Relaxed structures: Zr4GeC2S

Films of Zr4GeC2S with (11-20) faces were cut to different thicknesses. Each has the bulk's composition, and bare surfaces. Indices refer to the conventional cell of the ordered crystal (P-6m2). The in-plane lattice was held at the bulk's, and all atoms relaxed.

Zr4GeC2S (P-6m2), relaxed in PBEsol:
{"group": "P-6m2", "cell": {"a": 3.343, "c": 12.884}, "sites": [["C", "2h", "1/3", "2/3", 0.262], ["Ge", "1e", "2/3", "1/3", 0], ["S", "1b", 0, 0, 0.5], ["Zr", "2g", 0, 0, 0.166], ["Zr", "2i", "2/3", "1/3", 0.36]]}

The (11-20) surface of Zr4GeC2S (P-6m2), 5.0 Å film, relaxed in r2SCAN:
24
Lattice="12.9317 0 0 0 5.8651 0 0 0 16.3437" pbc="T T F"
S 6.466 1.16 6.223
Zr 2.314 0.894 6.58
Zr 10.617 0.894 6.58
Zr 4.618 3.071 6.559
Zr 8.313 3.071 6.559
C 3.432 4.901 6.639
C 9.5 4.901 6.639
Ge 0 2.442 6.84
Ge 0 0.048 8.172
Zr 4.781 0.047 8.172
Zr 8.151 0.047 8.172
C 3.475 1.996 8.172
C 9.456 1.996 8.172
S 6.466 3.911 8.172
Zr 2.091 3.968 8.172
Zr 10.841 3.968 8.172
Ge 0 2.442 9.504
C 3.432 4.901 9.704
C 9.5 4.901 9.704
Zr 2.314 0.894 9.764
Zr 10.617 0.894 9.764
Zr 4.618 3.071 9.784
Zr 8.313 3.071 9.784
S 6.466 1.16 10.12

The (11-20) surface of Zr4GeC2S (P-6m2), 5.0 Å film, relaxed in PBEsol:
24
Lattice="12.8838 0 0 0 5.7911 0 0 0 16.3437" pbc="T T F"
S 6.442 1.124 6.265
Zr 2.306 0.888 6.604
Zr 10.578 0.888 6.604
Zr 4.628 3.023 6.58
Zr 8.256 3.023 6.58
C 3.423 4.841 6.644
C 9.461 4.841 6.644
Ge 0 2.442 6.85
Ge 0 0.039 8.172
Zr 4.775 0.055 8.172
Zr 8.109 0.055 8.172
C 3.467 1.976 8.172
C 9.417 1.976 8.172
Zr 2.109 3.906 8.172
S 6.442 3.855 8.172
Zr 10.774 3.906 8.172
Ge 0 2.442 9.494
Zr 2.306 0.888 9.74
Zr 10.578 0.888 9.74
C 3.423 4.841 9.7
C 9.461 4.841 9.7
Zr 4.628 3.023 9.763
Zr 8.256 3.023 9.763
S 6.442 1.124 10.079

The (11-20) surface of Zr4GeC2S (P-6m2), 6.7 Å film, relaxed in r2SCAN:
32
Lattice="12.9317 0 0 0 5.8651 0 0 0 18.0155" pbc="T T F"
S 6.466 1.199 6.226
Zr 2.255 0.872 6.533
Zr 10.676 0.872 6.533
Zr 4.56 3.067 6.533
Zr 8.371 3.067 6.533
C 3.398 4.907 6.643
C 9.533 4.907 6.643
Ge 0 2.318 7.472
Ge 0 5.718 7.805
Zr 4.713 0.074 8.131
Zr 8.219 0.074 8.131
C 3.468 2.022 8.112
C 9.464 2.022 8.112
S 6.466 3.947 8.097
Zr 2.14 3.973 8.243
Zr 10.792 3.973 8.243
Zr 2.14 1.041 9.772
Zr 10.792 1.041 9.772
S 6.466 1.014 9.919
Zr 4.713 3.006 9.884
Zr 8.219 3.006 9.884
C 3.468 4.954 9.903
C 9.464 4.954 9.903
Ge 0 2.786 10.211
Ge 0 5.251 10.543
C 3.398 1.975 11.372
C 9.533 1.975 11.372
Zr 4.56 0.134 11.483
Zr 8.371 0.134 11.483
Zr 2.255 3.804 11.483
Zr 10.676 3.804 11.483
S 6.466 4.132 11.79

The (11-20) surface of Zr4GeC2S (P-6m2), 6.7 Å film, relaxed in PBEsol:
32
Lattice="12.8838 0 0 0 5.7911 0 0 0 18.0155" pbc="T T F"
S 6.442 1.162 6.291
Zr 2.25 0.869 6.568
Zr 10.634 0.869 6.568
Zr 4.592 3.035 6.591
Zr 8.292 3.035 6.591
C 3.375 4.839 6.65
C 9.509 4.839 6.65
Ge 0 2.312 7.471
Ge 0 5.63 7.819
Zr 4.709 0.074 8.147
Zr 8.175 0.074 8.147
C 3.445 1.996 8.122
C 9.439 1.996 8.122
S 6.442 3.895 8.124
Zr 2.148 3.92 8.254
Zr 10.736 3.92 8.254
Zr 2.148 1.025 9.762
Zr 10.736 1.025 9.762
S 6.442 0.999 9.892
Zr 4.709 2.97 9.868
Zr 8.175 2.97 9.868
C 3.445 4.892 9.894
C 9.439 4.892 9.894
Ge 0 2.734 10.196
Ge 0 5.208 10.545
Zr 4.592 0.14 11.424
Zr 8.292 0.14 11.424
C 3.375 1.944 11.365
C 9.509 1.944 11.365
Zr 2.25 3.765 11.447
Zr 10.634 3.765 11.447
S 6.442 4.058 11.724

The (11-20) surface of Zr4GeC2S (P-6m2), 8.4 Å film, relaxed in r2SCAN:
40
Lattice="12.9317 0 0 0 5.8651 0 0 0 19.6873" pbc="T T F"
S 6.466 1.158 6.239
Zr 2.221 0.883 6.541
Zr 10.711 0.883 6.541
Zr 4.575 3.04 6.554
Zr 8.357 3.04 6.554
C 3.398 4.876 6.643
C 9.534 4.876 6.643
Ge 0 2.473 6.838
Ge 0 0.044 7.993
Zr 4.692 0.035 8.096
Zr 8.239 0.035 8.096
C 3.402 1.976 8.115
C 9.53 1.976 8.115
Zr 2.078 3.938 8.143
S 6.466 3.918 8.099
Zr 10.854 3.938 8.143
Zr 2.16 0.975 9.844
S 6.466 1.015 9.844
Zr 10.771 0.975 9.844
Ge 0 2.846 9.844
Zr 4.642 2.985 9.844
Zr 8.29 2.985 9.844
C 3.381 4.919 9.844
C 9.55 4.919 9.844
Zr 2.078 3.938 11.544
Zr 10.854 3.938 11.544
Zr 4.692 0.035 11.591
Zr 8.239 0.035 11.591
C 3.402 1.976 11.572
C 9.53 1.976 11.572
S 6.466 3.918 11.589
Ge 0 0.044 11.694
Ge 0 2.473 12.849
C 3.398 4.876 13.044
C 9.534 4.876 13.044
Zr 2.221 0.883 13.147
Zr 10.711 0.883 13.147
Zr 4.575 3.04 13.133
Zr 8.357 3.04 13.133
S 6.466 1.158 13.449

The (11-20) surface of Zr4GeC2S (P-6m2), 8.4 Å film, relaxed in PBEsol:
40
Lattice="12.8838 0 0 0 5.7911 0 0 0 19.6873" pbc="T T F"
S 6.442 1.126 6.296
Zr 2.208 0.874 6.592
Zr 10.675 0.874 6.592
Zr 4.596 3.004 6.604
Zr 8.288 3.004 6.604
C 3.384 4.814 6.659
C 9.499 4.814 6.659
Ge 0 2.475 6.879
Ge 0 0.039 8.045
Zr 4.693 0.039 8.122
Zr 8.191 0.039 8.122
C 3.392 1.953 8.134
C 9.492 1.953 8.134
S 6.442 3.862 8.127
Zr 2.098 3.882 8.168
Zr 10.786 3.882 8.168
Zr 2.166 0.961 9.844
S 6.442 0.997 9.844
Zr 10.718 0.961 9.844
Ge 0 2.817 9.844
Zr 4.644 2.937 9.844
Zr 8.239 2.937 9.844
C 3.381 4.857 9.844
C 9.503 4.857 9.844
Zr 2.098 3.882 11.519
Zr 10.786 3.882 11.519
Ge 0 0.039 11.642
Zr 4.693 0.039 11.565
Zr 8.191 0.039 11.565
C 3.392 1.953 11.554
C 9.492 1.953 11.554
S 6.442 3.862 11.56
Ge 0 2.475 12.808
C 3.384 4.814 13.028
C 9.499 4.814 13.028
Zr 2.208 0.874 13.096
Zr 10.675 0.874 13.096
Zr 4.596 3.004 13.083
Zr 8.288 3.004 13.083
S 6.442 1.126 13.391
